Relaxed structures: Ba3P

Hydrostatic pressure was applied to Ba3P. The atoms and the lattice relaxed at each pressure.

Ba3P (P63/mcm), relaxed in r2SCAN (our DFT code):
{"group": "P6_3/mcm", "cell": {"a": 8.207, "c": 8.096}, "sites": [["Ba", "6g", 0, 0.2927, 0.25], ["P", "2b", 0, 0, 0]]}

Ba3P (P63/mcm), relaxed in LDA (GPAW):
{"group": "P6_3/mcm", "cell": {"a": 7.724, "c": 7.868}, "sites": [["Ba", "6g", 0, 0.305, 0.25], ["P", "2b", 0, 0, 0]]}

Ba3P (P63/mcm), relaxed in r2SCAN+SOC (our DFT code):
{"group": "P6_3/mcm", "cell": {"a": 8.206, "c": 8.097}, "sites": [["Ba", "6g", 0, 0.2928, 0.25], ["P", "2b", 0, 0, 0]]}

Ba3P (P63/mcm), at 2 GPa, relaxed in r2SCAN (our DFT code):
{"group": "P6_3/mcm", "cell": {"a": 7.539, "c": 7.812}, "sites": [["Ba", "6g", 0, 0.3167, 0.25], ["P", "2b", 0, 0, 0]]}

Ba3P (P63/mcm), at 2 GPa, relaxed in PBEsol (our DFT code):
{"group": "P6_3/mcm", "cell": {"a": 7.222, "c": 7.598}, "sites": [["Ba", "6g", 0, 0.3269, 0.25], ["P", "2b", 0, 0, 0]]}

Ba3P (P63/mcm), at 2 GPa, relaxed in LDA (GPAW):
{"group": "P6_3/mcm", "cell": {"a": 6.987, "c": 7.474}, "sites": [["Ba", "6g", 0, 0.3399, 0.25], ["P", "2b", 0, 0, 0]]}

Ba3P (P63/mcm), at 2 GPa, relaxed in r2SCAN+SOC (our DFT code):
{"group": "P6_3/mcm", "cell": {"a": 7.542, "c": 7.811}, "sites": [["Ba", "6g", 0, 0.3166, 0.25], ["P", "2b", 0, 0, 0]]}

Ba3P (P63/mcm), at 4 GPa, relaxed in r2SCAN (our DFT code):
{"group": "P6_3/mcm", "cell": {"a": 6.851, "c": 7.393}, "sites": [["Ba", "6g", 0, 0.3548, 0.25], ["P", "2b", 0, 0, 0]]}

Ba3P (P63/mcm), at 4 GPa, relaxed in PBEsol (our DFT code):
{"group": "P6_3/mcm", "cell": {"a": 6.621, "c": 7.184}, "sites": [["Ba", "6g", 0, 0.363, 0.25], ["P", "2b", 0, 0, 0]]}

Ba3P (P63/mcm), at 4 GPa, relaxed in LDA (GPAW):
{"group": "P6_3/mcm", "cell": {"a": 6.543, "c": 7.156}, "sites": [["Ba", "6g", 0, 0.3669, 0.25], ["P", "2b", 0, 0, 0]]}

Ba3P (P63/mcm), at 4 GPa, relaxed in r2SCAN+SOC (our DFT code):
{"group": "P6_3/mcm", "cell": {"a": 6.858, "c": 7.395}, "sites": [["Ba", "6g", 0, 0.3544, 0.25], ["P", "2b", 0, 0, 0]]}

Ba3P (P63/mcm), at 6 GPa, relaxed in r2SCAN (our DFT code):
{"group": "P6_3/mcm", "cell": {"a": 6.57, "c": 7.191}, "sites": [["Ba", "6g", 0, 0.3708, 0.25], ["P", "2b", 0, 0, 0]]}

Ba3P (P63/mcm), at 6 GPa, relaxed in PBEsol (our DFT code):
{"group": "P6_3/mcm", "cell": {"a": 6.393, "c": 7.001}, "sites": [["Ba", "6g", 0, 0.3762, 0.25], ["P", "2b", 0, 0, 0]]}

Ba3P (P63/mcm), at 6 GPa, relaxed in LDA (GPAW):
{"group": "P6_3/mcm", "cell": {"a": 6.361, "c": 6.988}, "sites": [["Ba", "6g", 0, 0.3775, 0.25], ["P", "2b", 0, 0, 0]]}

Ba3P (P63/mcm), at 6 GPa, relaxed in r2SCAN+SOC (our DFT code):
{"group": "P6_3/mcm", "cell": {"a": 6.575, "c": 7.19}, "sites": [["Ba", "6g", 0, 0.3704, 0.25], ["P", "2b", 0, 0, 0]]}
